Trigonal Pt3PdBi7Sb from first principles

This crystal was derived from Pt3PdBi8 (R-3; itself made from PtBi2 by substitution) by replacing 12.5% of the Bi by Sb in an ordered pattern.

Structure relaxed by PBE in the program VASP. Relaxed separately: the machine-learned potential MACE-MPA-0.

Computing times, on virtual CPUs of a shared server
Method | k-points | One run
PBE (VASP) | 5×5×5 | 1.9 min on 4 CPUs
MACE-MPA-0 | n/a | under 1 s on 1 CPU
One run is the wall time to compute the 12-atom cell from scratch, at fixed geometry with those k-points, plus any analysis of its bands, orbitals and charges, which differs between methods.

The density of states is a broadened average over interpolated bands, and can be 20% or more from the value at the Fermi level itself.

The crystal is trigonal, R3 (No. 146, hexagonal axes), with a = 9.548 Å, c = 11.928 Å. Its sites are Pd 3a (0, 0, 0.9983); Pt 9b (0.0096, 0.5050, 0.0010); Sb 3a (0, 0, 0.3742); Bi 9b (0.4200, 0.0782, 0.2089), 3a (0, 0, 0.6276), 9b (0.2440, 0.2524, 0.1235).

Formation energy (eV/atom): PBE gives −0.247, MACE-MPA-0 gives −0.278
Volume per atom (Å³): PBE gives 26.16, MACE-MPA-0 gives 26.18
Bulk modulus (GPa): MACE-MPA-0 gives 80
Density of states within 0.4 eV of E_F (states/eV per atom): PBE gives 0.42

It has no band gap in PBE, and the states at the Fermi level are mainly Bi p and Pt d.

At 0 K, MACE-MPA-0 finds no imaginary vibration at the zone centre.